Relaxed structures: HfTiGe2

Films of HfTiGe2 with (010) faces were cut to different thicknesses. Each has the bulk's composition, and bare surfaces. Indices refer to the conventional cell of the ordered crystal (P21/m). The in-plane lattice was held at the bulk's, and all atoms relaxed.

The (010) surface of HfTiGe2 (P21/m), 5.7 Å film, relaxed in PBEsol:
12
Lattice="6.7821 -0.0003 0 -0.0399 5.2026 0 0 0 16.8028" pbc="T T F"
Ge 3.078 0.581 6.338
Ge 6.465 2.068 6.312
Hf 5.551 4.684 6.651
Ti 2.174 3.12 6.761
Hf 1.195 0.689 8.401
Ti 4.563 1.947 8.401
Ge 0.252 3.35 8.401
Ge 3.615 4.41 8.401
Ti 2.174 3.12 10.041
Hf 5.551 4.684 10.152
Ge 3.078 0.581 10.465
Ge 6.465 2.068 10.491

The (010) surface of HfTiGe2 (P21/m), 7.6 Å film, relaxed in PBEsol:
16
Lattice="6.7821 -0.0003 0 -0.0399 5.2026 0 0 0 18.7042" pbc="T T F"
Ge 3.126 0.513 6.367
Ge 6.509 2.079 6.353
Hf 5.587 4.653 6.686
Ti 2.224 3.12 6.768
Hf 1.222 0.686 8.328
Ti 4.601 1.914 8.299
Ge 0.342 3.376 8.446
Ge 3.647 4.342 8.458
Ge 3.096 0.86 10.247
Ge 6.4 1.826 10.258
Ti 2.141 3.288 10.405
Hf 5.52 4.517 10.377
Ti 4.518 2.083 11.936
Hf 1.155 0.549 12.019
Ge 3.616 4.69 12.337
Ge 0.233 3.124 12.351

The (010) surface of HfTiGe2 (P21/m), 9.5 Å film, relaxed in PBEsol:
20
Lattice="6.7821 -0.0003 0 -0.0399 5.2026 0 0 0 20.6056" pbc="T T F"
Ge 6.474 2.044 6.347
Ge 3.087 0.566 6.371
Hf 5.551 4.636 6.68
Ti 2.184 3.162 6.763
Ti 4.572 1.942 8.315
Hf 1.201 0.68 8.365
Ge 0.312 3.364 8.43
Ge 3.621 4.378 8.45
Ge 3.103 0.911 10.303
Ge 6.358 1.823 10.303
Ti 2.129 3.32 10.303
Hf 5.534 4.515 10.303
Hf 1.201 0.68 12.241
Ge 0.312 3.364 12.176
Ge 3.621 4.378 12.155
Ti 4.572 1.942 12.291
Ti 2.184 3.162 13.843
Hf 5.551 4.636 13.926
Ge 3.087 0.566 14.235
Ge 6.474 2.044 14.259

The (010) surface of HfTiGe2 (P21/m), 11.4 Å film, relaxed in PBEsol:
24
Lattice="6.7821 -0.0003 0 -0.0399 5.2026 0 0 0 22.507" pbc="T T F"
Ge 3.113 0.553 6.375
Ge 6.498 2.047 6.353
Hf 5.577 4.635 6.679
Ti 2.215 3.148 6.765
Ti 4.594 1.93 8.313
Hf 1.223 0.683 8.363
Ge 0.335 3.371 8.44
Ge 3.647 4.362 8.458
Ge 3.128 0.877 10.29
Ge 6.382 1.827 10.285
Ti 2.151 3.291 10.319
Hf 5.544 4.514 10.338
Hf 1.198 0.688 12.169
Ti 4.591 1.912 12.188
Ge 0.36 3.376 12.222
Ge 3.614 4.325 12.217
Ge 3.095 0.84 14.049
Ge 6.407 1.831 14.067
Hf 5.519 4.519 14.144
Ti 2.148 3.273 14.195
Ti 4.528 2.055 15.742
Hf 1.165 0.567 15.828
Ge 3.629 4.65 16.132
Ge 0.244 3.155 16.154
